Computed properties of MnTaO4 (C2/m)

This crystal was derived from FeTaO4 (C2/m) by replacing Fe by Mn.

Method
We optimised the atoms and lattice with plane-wave PBE in VASP, keeping the symmetry. For comparison we relaxed it with the machine-learned potential PET-OMat-S.

Computing times, on virtual CPUs of a shared server
Method | k-points | One run
PBE (VASP) | 9×9×5 | 2.5 min on 16 CPUs
PET-OMat-S | n/a | under 1 s on 1 CPU
One run is the wall time to compute the 12-atom cell from scratch, at fixed geometry with those k-points, plus any analysis of its bands, orbitals and charges, which differs between methods.

The formation energy's elemental references include antiferromagnetic fcc Mn. The spins were started parallel, and another order may lie lower.

Properties
Band gap (eV): PBE gives 0.22
Formation energy (eV/atom): PBE gives −2.349
Spin moment per atom (μB): PBE gives 0.67
Volume per atom (Å³): PBE gives 13.12, PET-OMat-S gives 13.30
Bulk modulus (GPa): PET-OMat-S gives 147

The PBE gap is so narrow that the bands may be crossed or inverted.

Stability
At 0 K, PET-OMat-S finds no imaginary vibration at the zone centre.

Structure
The crystal is monoclinic, C2/m (No. 12), with a = 13.199 Å, b = 3.858 Å, c = 6.550 Å, β = 109.3°. Its sites are O 4i (0.0503, 0, 0.863), 4i (0.1432, 0, 0.523), 4i (0.6287, 0, 0.201), 4i (0.2513, 0, 0.137); Mn 4i (0.8035, 0, 0.181); Ta 4i (0.1020, 0, 0.223). Ta has 6 O at 1.86 to 2.23 Å; Mn has 6 O at 1.83 to 2.35 Å.